Tetragonal HfAgZn from first principles

The starting structure is a calculated one from the Alexandria database (agm003609217).

Method
r2SCAN: meta-GGA DFT (VASP), gave the structure
HSE06: hybrid DFT (VASP), at the r2SCAN geometry
PBEsol: plane-wave DFT (VASP), relaxed for itself
SevenNet-0: machine-learned potential, relaxed for itself

Computing times, on virtual CPUs of a shared Intel Xeon server
Method | k-points | One run
r2SCAN (VASP) | 11×11×3 | not given
r2SCAN (GPAW) | 11×11×3 | 77 s on 8 CPUs
PBEsol (VASP) | 11×11×3 | not given
MS0 (VASP) | 11×11×3 | not given
HSE06 (VASP) | 12×12×4 | not given
SevenNet-0 | n/a | under 1 s on 1 CPU
One run is the wall time to compute the 6-atom cell from scratch, at fixed geometry with those k-points, plus any analysis of its bands, orbitals and charges, which differs between methods. HSE06 (VASP) takes its exact exchange from every second k-point along each axis.

HSE06 tends to make a metal's bands too wide and its moments too large, so a GGA is often nearer to measurement. The density of states is a broadened average over interpolated bands, and can be 20% or more from the value at the Fermi level itself.

Properties
Property | r2SCAN | HSE06 | PBEsol | SevenNet-0
Formation energy (eV/atom) | −0.103 | n/a | −0.113 | −0.121
Volume per atom (Å³) | 17.73 | n/a | 17.28 | 18.27
Bulk modulus (GPa) | n/a | n/a | 117 | 98
Density of states at E_F (states/eV per atom) | 0.47 | 0.38 | 0.50 | n/a
Highest phonon at Γ (cm⁻¹) | n/a | n/a | 174 | 157

It has no band gap in r2SCAN. It has none in HSE06 either.

Stability
At 0 K, PBEsol finds no imaginary vibration at the zone centre, though SevenNet-0 finds a vibration that is very soft or unstable.

Structure
The crystal is tetragonal (P4/nmm). Its primitive cell in POSCAR format:
HfAgZn
1.0
3.1453 0 0
0 3.1453 0
0 0 10.7516
Zn Ag Hf
2 2 2
Direct
0.5 0 0.7251
0 0.5 0.2749
0.5 0 0.4143
0 0.5 0.5857
0.5 0 0.0985
0 0.5 0.9015